Relaxed structures: MgAl

The Al and Mg atoms of MgAl were arranged in different patterns on the sites that they share. All patterns used one cell of 8 atoms, and the atoms and the lattice relaxed.

MgAl (P4/mmm), relaxed in PBEsol (VASP):
{"group": "P4/mmm", "cell": {"a": 2.975, "c": 4.269}, "sites": [["Al", "1a", 0, 0, 0], ["Mg", "1d", 0.5, 0.5, 0.5]]}

MgAl (Imma), relaxed in PBEsol (VASP):
{"group": "Imma", "cell": {"a": 6.008, "b": 8.459, "c": 5.976}, "sites": [["Al", "4a", 0, 0, 0], ["Al", "4d", 0.25, 0.25, 0.75], ["Mg", "4b", 0, 0, 0.5], ["Mg", "4c", 0.25, 0.25, 0.25]]}

MgAl (Fd-3m), relaxed in PBEsol (VASP):
{"group": "Fd-3m", "origin": 2, "cell": {"a": 8.489}, "sites": [["Al", "16d", 0, 0, 0.5], ["Mg", "16c", 0, 0, 0]]}
